Relaxed structures: HgZnTe2

Biaxial strain was applied to HgZnTe2 in the (110) plane. Positive strain is tensile. Indices refer to the conventional cell of the ordered crystal (P-4m2). On the cubic axes of the simpler crystal in which Zn and Hg aren't told apart, (110) is of the type {100}. The atoms and the rest of the lattice relaxed, so that the only stress is the imposed one.

HgZnTe2 (P-4m2), -3% biaxial strain in the (110) plane, relaxed in PBE (VASP):
{"group": "C222", "cell": {"a": 6.206, "b": 6.631, "c": 6.262}, "sites": [["Hg", "2d", 0, 0, 0.5], ["Te", "4k", 0.25, 0.25, 0.2278], ["Zn", "2b", 0, 0.5, 0]]}

HgZnTe2 (P-4m2), -1.5% biaxial strain in the (110) plane, relaxed in PBE (VASP):
{"group": "C222", "cell": {"a": 6.302, "b": 6.516, "c": 6.359}, "sites": [["Hg", "2d", 0, 0, 0.5], ["Te", "4k", 0.25, 0.25, 0.2281], ["Zn", "2b", 0, 0.5, 0]]}

HgZnTe2 (P-4m2), +1.5% biaxial strain in the (110) plane, relaxed in PBE (VASP):
{"group": "C222", "cell": {"a": 6.279, "b": 6.494, "c": 6.552}, "sites": [["Hg", "2d", 0, 0, 0.5], ["Te", "4k", 0.25, 0.25, 0.7714], ["Zn", "2b", 0, 0.5, 0]]}

HgZnTe2 (P-4m2), +3% biaxial strain in the (110) plane, relaxed in PBE (VASP):
{"group": "C222", "cell": {"a": 6.161, "b": 6.59, "c": 6.649}, "sites": [["Hg", "2d", 0, 0, 0.5], ["Te", "4k", 0.25, 0.25, 0.7712], ["Zn", "2b", 0, 0.5, 0]]}

HgZnTe2 (P-4m2), +3% biaxial strain in the (110) plane, other dimensions held, relaxed in PBE (VASP):
{"group": "C222", "cell": {"a": 6.398, "b": 6.59, "c": 6.649}, "sites": [["Hg", "2d", 0, 0, 0.5], ["Te", "4k", 0.25, 0.25, 0.771], ["Zn", "2b", 0, 0.5, 0]]}
